Relaxed structures: SrTiO3

In strained SrTiO3, one O atom in 18 (site 2 of 2) was replaced by N or P. All runs used one cell of 30 atoms, in which the atoms and the lattice normal to the strained plane relaxed.

N substituting for O (site 2 of 2) in SrTiO3 (P4/mmm), under +1% of biaxial strain in the (001) plane, 1 in 18, spin-polarized, relaxed in PBEsol (VASP):
{"group": "C2/m", "cell": {"a": 11.086, "b": 7.87, "c": 8.723, "beta": 107.96}, "sites": [["N", "2b", 0, 0.5, 0], ["O", "2a", 0, 0, 0], ["O", "4f", 0.25, 0.25, 0.5], ["O", "4i", 0.0849, 0, 0.3325], ["O", "4i", 0.0858, 0.5, 0.3229], ["O", "4i", 0.1614, 0.5, 0.656], ["O", "4i", 0.1648, 0, 0.6649], ["O", "4i", 0.2481, 0.5, 0.9989], ["O", "8j", 0.0865, 0.2476, 0.8286], ["Sr", "4h", 0, 0.2496, 0.5], ["Sr", "8j", 0.1677, 0.2474, 0.1673], ["Ti", "4i", 0.0829, 0.5, 0.8333], ["Ti", "4i", 0.0832, 0, 0.8311], ["Ti", "4i", 0.249, 0, 0.4996]]}

P substituting for O (site 2 of 2) in SrTiO3 (P4/mmm), under +1% of biaxial strain in the (001) plane, 1 in 18, spin-polarized, relaxed in PBEsol (VASP):
{"group": "C2/m", "cell": {"a": 11.236, "b": 7.87, "c": 9.071, "beta": 109.84}, "sites": [["O", "2a", 0, 0, 0], ["O", "4f", 0.25, 0.25, 0.5], ["O", "4i", 0.0748, 0.5, 0.3507], ["O", "4i", 0.0796, 0, 0.342], ["O", "4i", 0.1812, 0.5, 0.6653], ["O", "4i", 0.1813, 0, 0.6734], ["O", "4i", 0.2477, 0, 0.0081], ["O", "8j", 0.0911, 0.2445, 0.8103], ["P", "2b", 0, 0.5, 0], ["Sr", "4h", 0, 0.2415, 0.5], ["Sr", "8j", 0.1697, 0.2354, 0.1812], ["Ti", "4i", 0.0868, 0.5, 0.8003], ["Ti", "4i", 0.0932, 0, 0.8397], ["Ti", "4i", 0.243, 0, 0.5049]]}
